Relaxed structures: CaAg

Biaxial strain was applied to CaAg in the (001) plane. Positive strain is tensile. The atoms and the rest of the lattice relaxed, so that the only stress is the imposed one.

CaAg (Cmcm), relaxed in r2SCAN (VASP):
{"group": "Cmcm", "cell": {"a": 4.115, "b": 11.318, "c": 4.617}, "sites": [["Ag", "4c", 0, 0.4265, 0.25], ["Ca", "4c", 0, 0.1416, 0.25]]}

CaAg (Cmcm), relaxed in LDA (CP2K):
{"group": "Cmcm", "cell": {"a": 3.999, "b": 10.983, "c": 4.513}, "sites": [["Ag", "4c", 0, 0.4253, 0.75], ["Ca", "4c", 0, 0.1418, 0.75]]}

CaAg (Cmcm), -0.5% biaxial strain in the (001) plane, relaxed in r2SCAN (VASP):
{"group": "Cmcm", "cell": {"a": 4.094, "b": 11.261, "c": 4.638}, "sites": [["Ag", "4c", 0, 0.4264, 0.25], ["Ca", "4c", 0, 0.1416, 0.25]]}

CaAg (Cmcm), -0.5% biaxial strain in the (001) plane, relaxed in PBE (VASP):
{"group": "Cmcm", "cell": {"a": 4.094, "b": 11.358, "c": 4.687}, "sites": [["Ag", "4c", 0, 0.4249, 0.75], ["Ca", "4c", 0, 0.1414, 0.75]]}

CaAg (Cmcm), -0.5% biaxial strain in the (001) plane, relaxed in LDA (CP2K):
{"group": "Cmcm", "cell": {"a": 3.977, "b": 10.926, "c": 4.535}, "sites": [["Ag", "4c", 0, 0.4252, 0.25], ["Ca", "4c", 0, 0.1418, 0.25]]}

CaAg (Cmcm), +0.5% biaxial strain in the (001) plane, relaxed in r2SCAN (VASP):
{"group": "Cmcm", "cell": {"a": 4.135, "b": 11.374, "c": 4.598}, "sites": [["Ag", "4c", 0, 0.4266, 0.25], ["Ca", "4c", 0, 0.1416, 0.25]]}

CaAg (Cmcm), +0.5% biaxial strain in the (001) plane, relaxed in PBE (VASP):
{"group": "Cmcm", "cell": {"a": 4.135, "b": 11.472, "c": 4.645}, "sites": [["Ag", "4c", 0, 0.425, 0.75], ["Ca", "4c", 0, 0.1414, 0.75]]}

CaAg (Cmcm), +0.5% biaxial strain in the (001) plane, relaxed in LDA (CP2K):
{"group": "Cmcm", "cell": {"a": 4.017, "b": 11.036, "c": 4.495}, "sites": [["Ag", "4c", 0, 0.4253, 0.75], ["Ca", "4c", 0, 0.1418, 0.75]]}

CaAg (Cmcm), +1% biaxial strain in the (001) plane, relaxed in r2SCAN (VASP):
{"group": "Cmcm", "cell": {"a": 4.156, "b": 11.431, "c": 4.578}, "sites": [["Ag", "4c", 0, 0.4266, 0.75], ["Ca", "4c", 0, 0.1416, 0.75]]}

CaAg (Cmcm), +1% biaxial strain in the (001) plane, relaxed in PBE (VASP):
{"group": "Cmcm", "cell": {"a": 4.156, "b": 11.529, "c": 4.625}, "sites": [["Ag", "4c", 0, 0.425, 0.75], ["Ca", "4c", 0, 0.1414, 0.75]]}

CaAg (Cmcm), +1% biaxial strain in the (001) plane, relaxed in LDA (CP2K):
{"group": "Cmcm", "cell": {"a": 4.037, "b": 11.091, "c": 4.476}, "sites": [["Ag", "4c", 0, 0.4253, 0.75], ["Ca", "4c", 0, 0.1417, 0.75]]}

CaAg (Cmcm), +1% biaxial strain in the (001) plane, other dimensions held, relaxed in r2SCAN (VASP):
{"group": "Cmcm", "cell": {"a": 4.156, "b": 11.431, "c": 4.618}, "sites": [["Ag", "4c", 0, 0.427, 0.75], ["Ca", "4c", 0, 0.1413, 0.75]]}

CaAg (Cmcm), +1% biaxial strain in the (001) plane, other dimensions held, relaxed in PBE (VASP):
{"group": "Cmcm", "cell": {"a": 4.156, "b": 11.529, "c": 4.665}, "sites": [["Ag", "4c", 0, 0.4254, 0.75], ["Ca", "4c", 0, 0.1412, 0.75]]}

CaAg (Cmcm), +1% biaxial strain in the (001) plane, other dimensions held, relaxed in LDA (CP2K):
{"group": "Cmcm", "cell": {"a": 4.037, "b": 11.091, "c": 4.515}, "sites": [["Ag", "4c", 0, 0.4258, 0.75], ["Ca", "4c", 0, 0.1415, 0.75]]}
